Relaxed structures: SO3

In SO3, one O atom in 24 (site 1 of 3) was replaced by H, As or Br. All runs used one cell of 32 atoms, in which the atoms and the lattice relaxed.

H substituting for O (site 1 of 3) in SO3 (P21/c), 1 in 24, spin-polarized, relaxed in r2SCAN+D3(BJ):
32
Lattice="6.3729 4.2056 0.079 6.1921 -3.936 0.0418 -3.1714 -0.1078 -8.3675" pbc="T T T"
O 7.075 1.1 -7.796
O 1.4 1.151 -7.743
H 3.093 -0.641 -6.888
O 2.688 2.973 -6.885
S 1.09 -2.225 -6.814
O 3.982 -3.307 -6.637
S 1.533 1.879 -6.538
O 4.626 0.894 -6.301
O 0.218 -1.352 -6.087
O 6.663 -1.426 -5.82
S 3.61 0.028 -5.83
S 9.45 0.142 -5.781
O 2.263 0.963 -5.452
O 8.141 1.008 -5.485
O 3.716 -0.823 -4.704
O 3.565 3.438 -4.604
O 5.788 -3.156 -3.692
O 5.88 0.913 -3.571
O 1.003 -0.947 -2.848
O 7.301 -0.813 -2.689
S -0.231 0.074 -2.53
S 6.099 0.239 -2.356
O 9.042 1.576 -2.394
O 2.721 1.391 -2.337
S 8.055 2.27 -1.669
O 5.148 3.591 -1.731
S 7.892 -1.872 -1.6
O 5.123 -0.418 -1.581
O 6.625 -2.866 -1.371
O 6.829 1.25 -1.308
O 1.877 -1.222 -0.55
O 8.031 -1.223 -0.354

H substituting for O (site 1 of 3) in SO3 (P21/c), 1 in 24, spin-polarized, relaxed in rVV10:
32
Lattice="6.3771 4.2662 0.1274 6.197 -3.9938 0.0686 -3.2232 -0.1301 -8.3723" pbc="T T T"
O 7.056 1.128 -7.774
O 1.322 1.153 -7.729
O 2.671 2.992 -6.88
S 1.045 -2.237 -6.82
H 3.041 -0.72 -6.837
O 4.019 -3.397 -6.617
S 1.479 1.897 -6.512
O 4.604 0.851 -6.33
O 0.125 -1.407 -6.062
O 6.61 -1.445 -5.751
S 3.589 -0.012 -5.797
S 9.467 0.118 -5.698
O 2.21 0.947 -5.398
O 8.16 0.999 -5.369
O 3.72 -0.847 -4.64
O 3.59 3.43 -4.548
O 5.732 -3.187 -3.675
O 5.839 0.936 -3.548
O 0.989 -0.953 -2.885
O 7.297 -0.825 -2.674
S -0.282 0.078 -2.532
O 9.062 1.602 -2.37
S 6.063 0.247 -2.32
O 2.737 1.412 -2.313
O 5.094 3.634 -1.676
S 8.069 2.309 -1.627
S 7.896 -1.899 -1.544
O 5.075 -0.422 -1.533
O 6.594 -2.911 -1.301
O 6.812 1.272 -1.235
O 1.899 -1.23 -0.544
O 8.03 -1.236 -0.282

Br substituting for O (site 1 of 3) in SO3 (P21/c), 1 in 24, spin-polarized, relaxed in r2SCAN+D3(BJ):
32
Lattice="6.298 4.2952 -0.7967 6.034 -3.9425 -0.4114 -2.1813 0.2518 -9.4217" pbc="T T T"
O 6.644 1.3 -9.28
Br 3.565 -0.376 -8.979
O 0.97 1.473 -8.639
S 7.344 2.243 -8.454
O 2.6 3.123 -8.045
O 3.949 -3.353 -7.675
S 9.37 0.36 -7.533
S 1.465 2.131 -7.494
O 8.151 1.301 -7.208
O 6.684 -1.168 -6.951
O 4.779 1.396 -7.002
O 0.399 -1.044 -6.875
S 3.794 0.384 -6.934
O 2.345 1.091 -6.61
O 9.755 -0.196 -6.295
O 3.814 -0.69 -6.012
O 6.332 1.109 -4.74
O 6.206 -3.071 -4.568
O 7.834 -0.631 -4.078
O 3.421 1.546 -3.66
S 6.738 0.45 -3.567
O 1.682 -0.833 -3.412
O 3.348 -2.542 -3.29
S 8.695 -1.654 -3.145
S 0.578 0.279 -2.947
O 6.038 4.013 -2.76
O 7.628 1.474 -2.662
O 5.881 -0.165 -2.63
S 2.498 -1.83 -2.423
O 1.497 1.337 -2.102
O 9.204 -0.954 -2.036
O 2.907 -1.122 -1.274

Br substituting for O (site 1 of 3) in SO3 (P21/c), 1 in 24, spin-polarized, relaxed in rVV10:
32
Lattice="6.3783 4.4229 -0.4805 6.0991 -4.0055 -0.0498 -2.7025 0.3334 -9.1839" pbc="T T T"
O 6.827 1.485 -8.795
O 1.147 1.513 -8.552
Br 3.489 -0.732 -8.467
S 7.398 2.465 -7.887
O 2.696 3.189 -7.713
S 1.497 2.258 -7.378
O 4.079 -3.402 -6.975
O 4.728 1.345 -6.741
O 0.218 -1.044 -6.618
O 6.632 -1.179 -6.533
S 9.505 0.446 -6.547
S 3.697 0.394 -6.44
O 2.258 1.069 -6.272
O 8.276 1.273 -6.267
O 3.778 -0.599 -5.403
O 3.79 3.674 -5.348
O 6.046 1.302 -4.301
O 5.908 -3.059 -4.173
O 7.514 -0.502 -3.561
O 9.391 1.97 -3.362
O 3.046 1.688 -3.348
O 1.301 -0.758 -3.222
S 6.364 0.62 -3.091
S 0.115 0.365 -2.858
S 8.437 2.69 -2.58
S 8.302 -1.555 -2.534
O 5.572 4.227 -2.401
O 5.431 -0.003 -2.203
O 7.217 1.652 -2.085
O 7.057 -2.525 -1.973
O 8.717 -0.852 -1.362
O 2.342 -0.979 -0.919
